Relaxed structures: PbTa2O6

A uniaxial stress strained PbTa2O6 along [001]. Positive strain is tensile. Indices refer to the conventional cell of the ordered crystal (P4/mmm). The atoms and the rest of the lattice relaxed, so that the only stress is the imposed one.

PbTa2O6 (P4/mmm), relaxed in r2SCAN:
{"group": "P4/mmm", "cell": {"a": 3.945, "c": 8.009}, "sites": [["O", "1c", 0.5, 0.5, 0], ["O", "1d", 0.5, 0.5, 0.5], ["O", "4i", 0, 0.5, 0.2389], ["Pb", "1a", 0, 0, 0], ["Ta", "2h", 0.5, 0.5, 0.2622]]}

PbTa2O6 (P4/mmm), +0.75% uniaxial strain along [001], relaxed in r2SCAN:
{"group": "P4/mmm", "cell": {"a": 3.938, "c": 8.07}, "sites": [["O", "1c", 0.5, 0.5, 0], ["O", "1d", 0.5, 0.5, 0.5], ["O", "4i", 0, 0.5, 0.2393], ["Pb", "1a", 0, 0, 0], ["Ta", "2h", 0.5, 0.5, 0.2632]]}

PbTa2O6 (P4/mmm), +0.75% uniaxial strain along [001], relaxed in PBEsol:
{"group": "P4/mmm", "cell": {"a": 3.935, "c": 8.047}, "sites": [["O", "1c", 0.5, 0.5, 0], ["O", "1d", 0.5, 0.5, 0.5], ["O", "4i", 0, 0.5, 0.2386], ["Pb", "1a", 0, 0, 0], ["Ta", "2h", 0.5, 0.5, 0.2622]]}

PbTa2O6 (P4/mmm), +0.75% uniaxial strain along [001], relaxed in r2SCAN+rVV10:
{"group": "P4/mmm", "cell": {"a": 3.93, "c": 8.054}, "sites": [["O", "1c", 0.5, 0.5, 0], ["O", "1d", 0.5, 0.5, 0.5], ["O", "4i", 0, 0.5, 0.2389], ["Pb", "1a", 0, 0, 0], ["Ta", "2h", 0.5, 0.5, 0.263]]}

PbTa2O6 (P4/mmm), +1.5% uniaxial strain along [001], relaxed in r2SCAN:
{"group": "P4/mmm", "cell": {"a": 3.93, "c": 8.13}, "sites": [["O", "1c", 0.5, 0.5, 0], ["O", "1d", 0.5, 0.5, 0.5], ["O", "4i", 0, 0.5, 0.2397], ["Pb", "1a", 0, 0, 0], ["Ta", "2h", 0.5, 0.5, 0.2642]]}

PbTa2O6 (P4/mmm), +1.5% uniaxial strain along [001], relaxed in PBEsol:
{"group": "P4/mmm", "cell": {"a": 3.928, "c": 8.106}, "sites": [["O", "1c", 0.5, 0.5, 0], ["O", "1d", 0.5, 0.5, 0.5], ["O", "4i", 0, 0.5, 0.239], ["Pb", "1a", 0, 0, 0], ["Ta", "2h", 0.5, 0.5, 0.2632]]}

PbTa2O6 (P4/mmm), +1.5% uniaxial strain along [001], relaxed in r2SCAN+rVV10:
{"group": "P4/mmm", "cell": {"a": 3.922, "c": 8.113}, "sites": [["O", "1c", 0.5, 0.5, 0], ["O", "1d", 0.5, 0.5, 0.5], ["O", "4i", 0, 0.5, 0.2393], ["Pb", "1a", 0, 0, 0], ["Ta", "2h", 0.5, 0.5, 0.264]]}

PbTa2O6 (P4/mmm), +2.25% uniaxial strain along [001], relaxed in r2SCAN:
{"group": "P4/mmm", "cell": {"a": 3.923, "c": 8.19}, "sites": [["O", "1c", 0.5, 0.5, 0], ["O", "1d", 0.5, 0.5, 0.5], ["O", "4i", 0, 0.5, 0.2402], ["Pb", "1a", 0, 0, 0], ["Ta", "2h", 0.5, 0.5, 0.2653]]}

PbTa2O6 (P4/mmm), +2.25% uniaxial strain along [001], relaxed in PBEsol:
{"group": "P4/mmm", "cell": {"a": 3.92, "c": 8.166}, "sites": [["O", "1c", 0.5, 0.5, 0], ["O", "1d", 0.5, 0.5, 0.5], ["O", "4i", 0, 0.5, 0.2395], ["Pb", "1a", 0, 0, 0], ["Ta", "2h", 0.5, 0.5, 0.2643]]}

PbTa2O6 (P4/mmm), +2.25% uniaxial strain along [001], relaxed in r2SCAN+rVV10:
{"group": "P4/mmm", "cell": {"a": 3.915, "c": 8.173}, "sites": [["O", "1c", 0.5, 0.5, 0], ["O", "1d", 0.5, 0.5, 0.5], ["O", "4i", 0, 0.5, 0.2397], ["Pb", "1a", 0, 0, 0], ["Ta", "2h", 0.5, 0.5, 0.2651]]}

PbTa2O6 (P4/mmm), +2.25% uniaxial strain along [001], other dimensions held, relaxed in r2SCAN:
{"group": "P4/mmm", "cell": {"a": 3.945, "c": 8.19}, "sites": [["O", "1c", 0.5, 0.5, 0], ["O", "1d", 0.5, 0.5, 0.5], ["O", "4i", 0, 0.5, 0.2403], ["Pb", "1a", 0, 0, 0], ["Ta", "2h", 0.5, 0.5, 0.2648]]}

PbTa2O6 (P4/mmm), +2.25% uniaxial strain along [001], other dimensions held, relaxed in PBEsol:
{"group": "P4/mmm", "cell": {"a": 3.943, "c": 8.166}, "sites": [["O", "1c", 0.5, 0.5, 0], ["O", "1d", 0.5, 0.5, 0.5], ["O", "4i", 0, 0.5, 0.2396], ["Pb", "1a", 0, 0, 0], ["Ta", "2h", 0.5, 0.5, 0.2638]]}

PbTa2O6 (P4/mmm), +2.25% uniaxial strain along [001], other dimensions held, relaxed in r2SCAN+rVV10:
{"group": "P4/mmm", "cell": {"a": 3.937, "c": 8.173}, "sites": [["O", "1c", 0.5, 0.5, 0], ["O", "1d", 0.5, 0.5, 0.5], ["O", "4i", 0, 0.5, 0.2398], ["Pb", "1a", 0, 0, 0], ["Ta", "2h", 0.5, 0.5, 0.2646]]}
